Relaxed structures: SnPtS4

Biaxial strain was applied to SnPtS4 in the (001) plane. Positive strain is tensile. Indices refer to the conventional cell of the ordered crystal (P2/m). On the hexagonal axes of the simpler crystal in which Sn and Pt aren't told apart, (001) is of the type {10-10}. The atoms and the rest of the lattice relaxed, so that the only stress is the imposed one.

SnPtS4 (P2/m), -2% biaxial strain in the (001) plane, relaxed in PBE+D3(BJ) (VASP):
{"group": "P2/m", "cell": {"a": 5.194, "b": 3.556, "c": 6.308, "beta": 91.49}, "sites": [["Pt", "1f", 0, 0.5, 0.5], ["S", "2m", 0.2476, 0, 0.3549], ["S", "2n", 0.2712, 0.5, 0.8152], ["Sn", "1a", 0, 0, 0]]}

SnPtS4 (P2/m), -1% biaxial strain in the (001) plane, relaxed in PBE+D3(BJ) (VASP):
{"group": "P2/m", "cell": {"a": 5.247, "b": 3.592, "c": 6.279, "beta": 91.13}, "sites": [["Pt", "1f", 0, 0.5, 0.5], ["S", "2m", 0.2445, 0, 0.3554], ["S", "2n", 0.2683, 0.5, 0.8151], ["Sn", "1a", 0, 0, 0]]}

SnPtS4 (P2/m), +1% biaxial strain in the (001) plane, relaxed in PBE+D3(BJ) (VASP):
{"group": "P2/m", "cell": {"a": 5.353, "b": 3.665, "c": 6.225, "beta": 90.43}, "sites": [["Pt", "1f", 0, 0.5, 0.5], ["S", "2m", 0.2384, 0, 0.3562], ["S", "2n", 0.2625, 0.5, 0.8147], ["Sn", "1a", 0, 0, 0]]}

SnPtS4 (P2/m), +2% biaxial strain in the (001) plane, relaxed in PBE+D3(BJ) (VASP):
{"group": "P2/m", "cell": {"a": 5.406, "b": 3.701, "c": 6.201, "beta": 90.12}, "sites": [["Pt", "1f", 0, 0.5, 0.5], ["S", "2m", 0.2354, 0, 0.3567], ["S", "2n", 0.2597, 0.5, 0.8146], ["Sn", "1a", 0, 0, 0]]}

SnPtS4 (P2/m), +2% biaxial strain in the (001) plane, other dimensions held, relaxed in PBE+D3(BJ) (VASP):
{"group": "P2/m", "cell": {"a": 5.406, "b": 3.701, "c": 6.251, "beta": 90.8}, "sites": [["Pt", "1f", 0, 0.5, 0.5], ["S", "2m", 0.2344, 0, 0.3583], ["S", "2n", 0.2586, 0.5, 0.8161], ["Sn", "1a", 0, 0, 0]]}
